Relaxed structures: EuPd2Ge2

Biaxial strain was applied to EuPd2Ge2 in the (110) plane. Positive strain is tensile. Indices refer to the conventional cell of the ordered crystal (P4/nmm). The atoms and the rest of the lattice relaxed, so that the only stress is the imposed one.

EuPd2Ge2 (P4/nmm), -1.5% biaxial strain in the (110) plane, spin-polarized, relaxed in PBE (VASP):
{"group": "Cmme", "cell": {"a": 6.079, "b": 6.311, "c": 10.129}, "sites": [["Eu", "4g", 0, 0.25, 0.7464], ["Ge", "4b", 0.25, 0, 0.5], ["Ge", "4g", 0, 0.25, 0.1267], ["Pd", "4a", 0.25, 0, 0], ["Pd", "4g", 0, 0.25, 0.372]]}

EuPd2Ge2 (P4/nmm), -0.75% biaxial strain in the (110) plane, spin-polarized, relaxed in PBE (VASP):
{"group": "Cmme", "cell": {"a": 6.125, "b": 6.236, "c": 10.206}, "sites": [["Eu", "4g", 0, 0.25, 0.7466], ["Ge", "4b", 0.25, 0, 0.5], ["Ge", "4g", 0, 0.25, 0.1272], ["Pd", "4a", 0.25, 0, 0], ["Pd", "4g", 0, 0.25, 0.3712]]}

EuPd2Ge2 (P4/nmm), +0.75% biaxial strain in the (110) plane, spin-polarized, relaxed in PBE (VASP):
{"group": "Cmme", "cell": {"a": 6.113, "b": 6.218, "c": 10.36}, "sites": [["Eu", "4g", 0, 0.25, 0.2532], ["Ge", "4b", 0.25, 0, 0.5], ["Ge", "4g", 0, 0.25, 0.8725], ["Pd", "4a", 0.25, 0, 0], ["Pd", "4g", 0, 0.25, 0.6302]]}

EuPd2Ge2 (P4/nmm), +1.5% biaxial strain in the (110) plane, spin-polarized, relaxed in PBE (VASP):
{"group": "Cmme", "cell": {"a": 6.055, "b": 6.264, "c": 10.437}, "sites": [["Eu", "4g", 0, 0.25, 0.2531], ["Ge", "4b", 0.25, 0, 0.5], ["Ge", "4g", 0, 0.25, 0.8724], ["Pd", "4a", 0.25, 0, 0], ["Pd", "4g", 0, 0.25, 0.6307]]}

EuPd2Ge2 (P4/nmm), +1.5% biaxial strain in the (110) plane, other dimensions held, spin-polarized, relaxed in PBE (VASP):
{"group": "Cmme", "cell": {"a": 6.171, "b": 6.264, "c": 10.437}, "sites": [["Eu", "4g", 0, 0.25, 0.2533], ["Ge", "4b", 0.25, 0, 0.5], ["Ge", "4g", 0, 0.25, 0.8734], ["Pd", "4a", 0.25, 0, 0], ["Pd", "4g", 0, 0.25, 0.6299]]}
